Relaxed structures: InGaS2

A uniaxial stress strained a sheet of InGaS2 along a shortest lattice vector. Positive strain is tensile. The atoms and the rest of the lattice relaxed, so that the only stress is the imposed one.

A sheet of InGaS2, relaxed in PBE (VASP) (doubtful):
8
Lattice="0 -6.5348 0 3.7495 0 0 0 0 17.9173" pbc="T T F"
S 1.875 -5.506 6.506
S 0 -2.115 6.467
Ga 0 -0.025 7.507
In 1.875 -3.254 7.753
In 0 -6.521 10.164
Ga 1.875 -3.292 10.41
S 0 -2.238 11.411
S 1.875 -5.382 11.45

A sheet of InGaS2, -0.5% uniaxial strain along a shortest lattice vector, relaxed in PBE (VASP) (doubtful):
8
Lattice="0 -6.5425 0 3.7306 0 0 0 0 17.9173" pbc="T T F"
S 1.865 -5.51 6.503
S 0 -2.116 6.464
Ga 0 -0.027 7.505
In 1.865 -3.26 7.755
In 0 -6.531 10.162
Ga 1.865 -3.298 10.412
S 0 -2.238 11.415
S 1.865 -5.387 11.454

A sheet of InGaS2, +0.5% uniaxial strain along a shortest lattice vector, relaxed in PBE (VASP) (doubtful):
8
Lattice="0 -6.5269 0 3.7681 0 0 0 0 17.9173" pbc="T T F"
S 1.884 -5.502 6.51
S 0 -2.114 6.471
Ga 0 -0.023 7.509
In 1.884 -3.248 7.751
In 0 -6.511 10.166
Ga 1.884 -3.286 10.409
S 1.884 -5.377 11.447
S 0 -2.238 11.408

A sheet of InGaS2, +1% uniaxial strain along a shortest lattice vector, relaxed in PBE (VASP) (doubtful):
8
Lattice="0 -6.5191 0 3.7869 0 0 0 0 17.9173" pbc="T T F"
S 1.893 -5.498 6.513
S 0 -2.113 6.474
Ga 0 -0.021 7.51
In 1.893 -3.242 7.749
In 0 -6.501 10.168
Ga 1.893 -3.28 10.407
S 1.893 -5.372 11.443
S 0 -2.238 11.404

A sheet of InGaS2, +1% uniaxial strain along a shortest lattice vector, relaxed in PBEsol (GPAW):
8
Lattice="0 -6.409 0 3.7303 0 0 0 0 17.9173" pbc="T T F"
S 1.865 -5.395 6.521
S 0 -2.091 6.489
Ga 0 -0.015 7.545
In 1.865 -3.189 7.762
In 0 -6.394 10.156
Ga 1.865 -3.22 10.372
S 1.865 -5.295 11.429
S 0 -2.19 11.396

A sheet of InGaS2, +1% uniaxial strain along a shortest lattice vector, other dimensions held, relaxed in PBE (VASP) (doubtful):
8
Lattice="0 -6.5346 0 3.7869 0 0 0 0 17.9173" pbc="T T F"
S 1.893 -5.511 6.516
S 0 -2.116 6.476
Ga 0 -0.022 7.512
In 1.893 -3.25 7.748
In 0 -6.518 10.17
Ga 1.893 -3.289 10.405
S 1.893 -5.383 11.441
S 0 -2.244 11.401
